Crystal record: Ta2MoCO2 (Pm)

Ta2MoCO2 was modelled from Ta2MoCN2 (Pm; itself made from TaN by substitution) by replacing N by O.

Method
The geometry is from r2SCAN (500 eV cutoff) under symmetry constraints. Values from PBEsol follow a separate relaxation.

Computing times, on virtual CPUs of a shared AMD EPYC server
Method | k-points | One run
r2SCAN | 8×13×8 | 1.8 min on 1 CPU
PBEsol | 8×13×8 | 72 s on 1 CPU
r2SCAN+D3(BJ) | 8×13×8 | 65 s on 1 CPU
HSE06 | 7×11×7 | 81 s on 4 CPUs
HISS | 7×11×7 | 89 s on 4 CPUs
PBEsol+DMFT (w2dynamics) | 12×8×8 | not given
One run is the wall time to compute the 6-atom cell from scratch, at fixed geometry with those k-points, plus any analysis of its bands, orbitals and charges, which differs between methods. DMFT's k-points and times are for primitive cells, which can have fewer atoms, and one run covers its bands and all the iterations of its loop.

A machine-learned potential finds that this structure, once disturbed, distorts and gains at least 25 meV per atom. The formation energy's elemental references include diamond-cubic C. The plasma energy is the unscreened one, from the bands' slopes on the Fermi surface, which was sampled on a fine grid of its own, and not on the k-mesh. It is not the plasmon's energy, which is shifted by transitions between bands. Among metals that have been measured, Drude fits to optical data mostly come within 10% of such values for simple and noble metals. They are up to about 40% lower for transition metals and their compounds, and lower still for strongly correlated ones. The mean over directions is a root mean square. Spin-orbit coupling can matter with Ta: in tests on metals with 5d elements, it lowered the plasma energy by 5% typically and 17% at most. The product ρλ of resistivity and mean free path follows from the Fermi surface alone, which was sampled on a fine grid of its own, and not on the k-mesh. It assumes one mean free path λ for all electrons, and gives neither ρ nor λ by itself. The smaller it is, the less resistivity a thin film's or wire's surfaces add. As a guide to real films it is rough: among metals that have been measured, fits to resistivity against thickness match it for some, and are larger for most, at times tenfold. The mean over directions is a harmonic one. Spin-orbit coupling can matter with Ta: in tests on W and Pt, it raised ρλ by 10 to 25%.

Properties
Property | r2SCAN | PBEsol
Formation energy (eV/atom) | −1.185 | −1.126
Volume per atom (Å³) | 11.66 | 11.41
Drude plasma energy (mean over directions), in eV | 3.32 | 3.40
Resistivity times mean free path, ρλ (mean over directions), in 10⁻¹⁶ Ω m² | 15.8 | 15.2

It has no band gap in r2SCAN, and the states at the Fermi level are mainly Mo d and Ta d. It has none in HSE06 or HISS either. Dynamical mean-field theory (PBEsol+DMFT in w2dynamics; U = 3.7 eV and J = 0.53 eV on Mo d; a static U of 8 eV on O p) describes the paramagnet at 600 K. Such results depend on U and J, and some true Mott insulators stay metals. The paramagnet is a Fermi liquid. It has a mass enhancement of 1.3 and no large unscreened d moment.

Stability
At 0 K, PBEsol finds it unstable against strain.

Structure
The crystal is monoclinic (Pm). Its primitive cell in POSCAR format:
Ta2MoCO2
1.0
5.4694 0 0.304
0 2.9334 0
-2.4771 0 4.2242
C O Mo Ta
1 2 1 2
Direct
0.0091 0 0.4089
0.378 0 0.0027
0.5877 0 0.6145
0.7322 0.5 0.3547
0.9841 0 0.9687
0.3088 0.5 0.6505